Relaxed structures: Pb5SnSe3S3

In Pb5SnSe3S3, every Sn atom was replaced by Mg, Ge or Cd. Each began in the structure of Pb5SnSe3S3, and the atoms and the lattice relaxed within its symmetry.

Pb5SnSe3S3 (P4/mmm), relaxed in PBEsol (our DFT code):
{"group": "P4/mmm", "cell": {"a": 4.226, "c": 17.957}, "sites": [["Pb", "1b", 0, 0, 0.5], ["Pb", "2g", 0, 0, 0.1657], ["Pb", "2h", 0.5, 0.5, 0.3326], ["S", "1d", 0.5, 0.5, 0.5], ["S", "2h", 0.5, 0.5, 0.1626], ["Se", "1a", 0, 0, 0], ["Se", "2g", 0, 0, 0.3331], ["Sn", "1c", 0.5, 0.5, 0]]}

Pb5SnSe3S3 (P4/mmm), relaxed in SOGGA (VASP):
{"group": "P4/mmm", "cell": {"a": 4.203, "c": 17.87}, "sites": [["Pb", "1b", 0, 0, 0.5], ["Pb", "2g", 0, 0, 0.166], ["Pb", "2h", 0.5, 0.5, 0.3326], ["S", "1d", 0.5, 0.5, 0.5], ["S", "2h", 0.5, 0.5, 0.1624], ["Se", "1a", 0, 0, 0], ["Se", "2g", 0, 0, 0.3332], ["Sn", "1c", 0.5, 0.5, 0]]}

Pb5SnSe3S3 (P4/mmm), relaxed in rev-vdW-DF2 (VASP):
{"group": "P4/mmm", "cell": {"a": 4.271, "c": 18.15}, "sites": [["Pb", "1b", 0, 0, 0.5], ["Pb", "2g", 0, 0, 0.1658], ["Pb", "2h", 0.5, 0.5, 0.3327], ["S", "1d", 0.5, 0.5, 0.5], ["S", "2h", 0.5, 0.5, 0.1631], ["Se", "1a", 0, 0, 0], ["Se", "2g", 0, 0, 0.3331], ["Sn", "1c", 0.5, 0.5, 0]]}

Pb5SnSe3S3 (P4/mmm), relaxed in r2SCAN (our DFT code):
{"group": "P4/mmm", "cell": {"a": 4.28, "c": 18.181}, "sites": [["Pb", "1b", 0, 0, 0.5], ["Pb", "2g", 0, 0, 0.1651], ["Pb", "2h", 0.5, 0.5, 0.3326], ["S", "1d", 0.5, 0.5, 0.5], ["S", "2h", 0.5, 0.5, 0.1631], ["Se", "1a", 0, 0, 0], ["Se", "2g", 0, 0, 0.333], ["Sn", "1c", 0.5, 0.5, 0]]}

Pb5SnSe3S3 (P4/mmm), relaxed in HSE06 (VASP):
{"group": "P4/mmm", "cell": {"a": 4.271, "c": 18.167}, "sites": [["Pb", "1b", 0, 0, 0.5], ["Pb", "2g", 0, 0, 0.1653], ["Pb", "2h", 0.5, 0.5, 0.3327], ["S", "1d", 0.5, 0.5, 0.5], ["S", "2h", 0.5, 0.5, 0.163], ["Se", "1a", 0, 0, 0], ["Se", "2g", 0, 0, 0.3331], ["Sn", "1c", 0.5, 0.5, 0]]}

Pb5SnSe3S3 (P4/mmm), relaxed in LDA (CP2K):
{"group": "P4/mmm", "cell": {"a": 4.164, "c": 17.688}, "sites": [["Pb", "1b", 0, 0, 0.5], ["Pb", "2g", 0, 0, 0.1662], ["Pb", "2h", 0.5, 0.5, 0.3328], ["S", "1d", 0.5, 0.5, 0.5], ["S", "2h", 0.5, 0.5, 0.1635], ["Se", "1a", 0, 0, 0], ["Se", "2g", 0, 0, 0.3332], ["Sn", "1c", 0.5, 0.5, 0]]}

Pb5MgSe3S3 (P4/mmm), relaxed in r2SCAN (our DFT code):
{"group": "P4/mmm", "cell": {"a": 4.242, "c": 17.984}, "sites": [["Mg", "1c", 0.5, 0.5, 0], ["Pb", "1b", 0, 0, 0.5], ["Pb", "2g", 0, 0, 0.1575], ["Pb", "2h", 0.5, 0.5, 0.3319], ["S", "1d", 0.5, 0.5, 0.5], ["S", "2h", 0.5, 0.5, 0.1451], ["Se", "1a", 0, 0, 0], ["Se", "2g", 0, 0, 0.3329]]}

Pb5GeSe3S3 (P4/mmm), unstable to distortion according to a learned potential, relaxed in r2SCAN (our DFT code):
{"group": "P4/mmm", "cell": {"a": 4.241, "c": 18.06}, "sites": [["Ge", "1c", 0.5, 0.5, 0], ["Pb", "1b", 0, 0, 0.5], ["Pb", "2g", 0, 0, 0.1611], ["Pb", "2h", 0.5, 0.5, 0.3314], ["S", "1d", 0.5, 0.5, 0.5], ["S", "2h", 0.5, 0.5, 0.154], ["Se", "1a", 0, 0, 0], ["Se", "2g", 0, 0, 0.333]]}

Pb5GeSe3S3 (P4/mmm), unstable to distortion according to a learned potential, relaxed in HSE06 (VASP):
{"group": "P4/mmm", "cell": {"a": 4.233, "c": 18.048}, "sites": [["Ge", "1c", 0.5, 0.5, 0], ["Pb", "1b", 0, 0, 0.5], ["Pb", "2g", 0, 0, 0.1609], ["Pb", "2h", 0.5, 0.5, 0.3316], ["S", "1d", 0.5, 0.5, 0.5], ["S", "2h", 0.5, 0.5, 0.1538], ["Se", "1a", 0, 0, 0], ["Se", "2g", 0, 0, 0.3329]]}

Pb5CdSe3S3 (P4/mmm), relaxed in SOGGA (VASP):
{"group": "P4/mmm", "cell": {"a": 4.183, "c": 17.697}, "sites": [["Cd", "1c", 0.5, 0.5, 0], ["Pb", "1b", 0, 0, 0.5], ["Pb", "2g", 0, 0, 0.1609], ["Pb", "2h", 0.5, 0.5, 0.3313], ["S", "1d", 0.5, 0.5, 0.5], ["S", "2h", 0.5, 0.5, 0.1528], ["Se", "1a", 0, 0, 0], ["Se", "2g", 0, 0, 0.3322]]}

Pb5CdSe3S3 (P4/mmm), relaxed in rev-vdW-DF2 (VASP):
{"group": "P4/mmm", "cell": {"a": 4.249, "c": 17.975}, "sites": [["Cd", "1c", 0.5, 0.5, 0], ["Pb", "1b", 0, 0, 0.5], ["Pb", "2g", 0, 0, 0.1607], ["Pb", "2h", 0.5, 0.5, 0.3313], ["S", "1d", 0.5, 0.5, 0.5], ["S", "2h", 0.5, 0.5, 0.1531], ["Se", "1a", 0, 0, 0], ["Se", "2g", 0, 0, 0.3324]]}

Pb5CdSe3S3 (P4/mmm), relaxed in r2SCAN (our DFT code):
{"group": "P4/mmm", "cell": {"a": 4.256, "c": 18.006}, "sites": [["Cd", "1c", 0.5, 0.5, 0], ["Pb", "1b", 0, 0, 0.5], ["Pb", "2g", 0, 0, 0.1591], ["Pb", "2h", 0.5, 0.5, 0.3319], ["S", "1d", 0.5, 0.5, 0.5], ["S", "2h", 0.5, 0.5, 0.1508], ["Se", "1a", 0, 0, 0], ["Se", "2g", 0, 0, 0.3327]]}

Pb5CdSe3S3 (P4/mmm), relaxed in HSE06 (VASP):
{"group": "P4/mmm", "cell": {"a": 4.25, "c": 18.001}, "sites": [["Cd", "1c", 0.5, 0.5, 0], ["Pb", "1b", 0, 0, 0.5], ["Pb", "2g", 0, 0, 0.1589], ["Pb", "2h", 0.5, 0.5, 0.3323], ["S", "1d", 0.5, 0.5, 0.5], ["S", "2h", 0.5, 0.5, 0.1511], ["Se", "1a", 0, 0, 0], ["Se", "2g", 0, 0, 0.3327]]}

Pb5CdSe3S3 (P4/mmm), relaxed in LDA (CP2K):
{"group": "P4/mmm", "cell": {"a": 4.139, "c": 17.525}, "sites": [["Cd", "1c", 0.5, 0.5, 0], ["Pb", "1b", 0, 0, 0.5], ["Pb", "2g", 0, 0, 0.1618], ["Pb", "2h", 0.5, 0.5, 0.3315], ["S", "1d", 0.5, 0.5, 0.5], ["S", "2h", 0.5, 0.5, 0.1555], ["Se", "1a", 0, 0, 0], ["Se", "2g", 0, 0, 0.3323]]}

Pb5GeSe3S3 (P4/mmm), held on the lattice of Pb5SnSe3S3, relaxed in PBEsol (our DFT code):
{"group": "P4/mmm", "cell": {"a": 4.226, "c": 17.958}, "sites": [["Ge", "1c", 0.5, 0.5, 0], ["Pb", "1b", 0, 0, 0.5], ["Pb", "2g", 0, 0, 0.1615], ["Pb", "2h", 0.5, 0.5, 0.3313], ["S", "1d", 0.5, 0.5, 0.5], ["S", "2h", 0.5, 0.5, 0.1541], ["Se", "1a", 0, 0, 0], ["Se", "2g", 0, 0, 0.3328]]}

Pb5GeSe3S3 (P4/mmm), held on the lattice of Pb5SnSe3S3, relaxed in r2SCAN (our DFT code):
{"group": "P4/mmm", "cell": {"a": 4.28, "c": 18.181}, "sites": [["Ge", "1c", 0.5, 0.5, 0], ["Pb", "1b", 0, 0, 0.5], ["Pb", "2g", 0, 0, 0.1606], ["Pb", "2h", 0.5, 0.5, 0.332], ["S", "1d", 0.5, 0.5, 0.5], ["S", "2h", 0.5, 0.5, 0.1536], ["Se", "1a", 0, 0, 0], ["Se", "2g", 0, 0, 0.333]]}

Pb5GeSe3S3 (P4/mmm), held on the lattice of Pb5SnSe3S3, relaxed in HSE06 (VASP):
{"group": "P4/mmm", "cell": {"a": 4.271, "c": 18.168}, "sites": [["Ge", "1c", 0.5, 0.5, 0], ["Pb", "1b", 0, 0, 0.5], ["Pb", "2g", 0, 0, 0.1603], ["Pb", "2h", 0.5, 0.5, 0.3322], ["S", "1d", 0.5, 0.5, 0.5], ["S", "2h", 0.5, 0.5, 0.1534], ["Se", "1a", 0, 0, 0], ["Se", "2g", 0, 0, 0.333]]}
